Relaxed structures: InGaP2

The amount of Zn in InGaP2 was varied, by putting it in place of one Ga atom in cells of 28 and 16 atoms. In each cell the atoms and the lattice relaxed.

InGaP2 (R3m), relaxed in PBE (VASP):
{"group": "R3m", "cell": {"a": 4.053, "c": 19.929}, "sites": [["Ga", "3a", 0, 0, 0.9998], ["In", "3a", 0, 0, 0.4995], ["P", "3a", 0, 0, 0.3703], ["P", "3a", 0, 0, 0.8805]]}

Zn substituting for Ga in InGaP2 (R3m), 14.3% Zn, relaxed in PBE (VASP):
{"group": "R3", "cell": {"a": 10.678, "c": 20.005}, "sites": [["Ga", "9b", 0.0503, 0.2392, 0.2379], ["Ga", "9b", 0.14, 0.7125, 0.5706], ["In", "3a", 0, 0, 0.0726], ["In", "9b", 0.0463, 0.2352, 0.7397], ["In", "9b", 0.1418, 0.7149, 0.0738], ["P", "3a", 0, 0, 0.2012], ["P", "3a", 0, 0, 0.6893], ["P", "9b", 0.046, 0.2383, 0.8682], ["P", "9b", 0.0478, 0.2377, 0.3573], ["P", "9b", 0.1427, 0.7143, 0.2014], ["P", "9b", 0.1435, 0.7156, 0.6899], ["Zn", "3a", 0, 0, 0.5704]]}

Zn substituting for Ga in InGaP2 (R3m), 25% Zn, relaxed in PBE (VASP):
{"group": "R3m", "cell": {"a": 8.069, "c": 19.975}, "sites": [["Ga", "9b", 0.0042, 0.5021, 0.9991], ["In", "3a", 0, 0, 0.5013], ["In", "9b", 0.169, 0.338, 0.836], ["P", "3a", 0, 0, 0.1168], ["P", "3a", 0, 0, 0.6301], ["P", "9b", 0.0015, 0.5007, 0.6304], ["P", "9b", 0.1675, 0.335, 0.4523], ["Zn", "3a", 0, 0, 0.9983]]}
